Relaxed structures: SnTe

One point defect at a time was put into SnTe: Te vacancy; Li interstitial; Cu interstitial. The perfect cell has 32 atoms. Its lattice was held, and the atoms relaxed.

A neutral Te vacancy in SnTe (Fm-3m), 32-atom cell, relaxed in r2SCAN (VASP):
{"group": "R3m", "cell": {"a": 18.028, "c": 11.04}, "sites": [["Sn", "3a", 0, 0, 0.013], ["Sn", "9b", 0.0003, 0.5001, 0.0087], ["Sn", "9b", 0.0629, 0.1258, 0.6591], ["Sn", "9b", 0.1747, 0.0874, 0.3294], ["Sn", "18c", 0.0072, 0.2573, 0.0058], ["Te", "9b", 0.0841, 0.1682, 0.1608], ["Te", "9b", 0.1648, 0.0824, 0.8293], ["Te", "9b", 0.1704, 0.3408, 0.8349], ["Te", "18c", 0.001, 0.2508, 0.495]]}

A neutral Te vacancy in SnTe (Fm-3m), 32-atom cell, relaxed in PBE (VASP):
{"group": "R3m", "cell": {"a": 18.135, "c": 11.105}, "sites": [["Sn", "3a", 0, 0, 0.01], ["Sn", "9b", 0.0004, 0.5002, 0.0066], ["Sn", "9b", 0.0643, 0.1287, 0.6596], ["Sn", "9b", 0.1774, 0.0887, 0.3267], ["Sn", "18c", 0.0074, 0.2575, 0.0048], ["Te", "9b", 0.084, 0.168, 0.1628], ["Te", "9b", 0.1655, 0.0828, 0.8317], ["Te", "9b", 0.1684, 0.3368, 0.832], ["Te", "18c", 0.0007, 0.2495, 0.4979]]}

A neutral Li interstitial in SnTe (Fm-3m), 32-atom cell, relaxed in r2SCAN (VASP):
{"group": "I-43m", "cell": {"a": 12.748}, "sites": [["Li", "2a", 0, 0, 0], ["Sn", "8c", 0.1376, 0.1376, 0.8624], ["Sn", "24g", 0.1243, 0.1243, 0.3706], ["Te", "8c", 0.1279, 0.1279, 0.1279], ["Te", "24g", 0.1247, 0.373, 0.373]]}

A neutral Li interstitial in SnTe (Fm-3m), 32-atom cell, relaxed in PBE (VASP):
{"group": "I-43m", "cell": {"a": 12.823}, "sites": [["Li", "2a", 0, 0, 0], ["Sn", "8c", 0.1372, 0.1372, 0.8628], ["Sn", "24g", 0.123, 0.123, 0.3712], ["Te", "8c", 0.1259, 0.1259, 0.1259], ["Te", "24g", 0.1229, 0.3741, 0.3741]]}

A neutral Cu interstitial in SnTe (Fm-3m), 32-atom cell, relaxed in r2SCAN (VASP):
{"group": "I-43m", "cell": {"a": 12.748}, "sites": [["Cu", "2a", 0, 0, 0], ["Sn", "8c", 0.1339, 0.1339, 0.8661], ["Sn", "24g", 0.1224, 0.1224, 0.3733], ["Te", "8c", 0.1237, 0.1237, 0.1237], ["Te", "24g", 0.122, 0.3745, 0.3745]]}
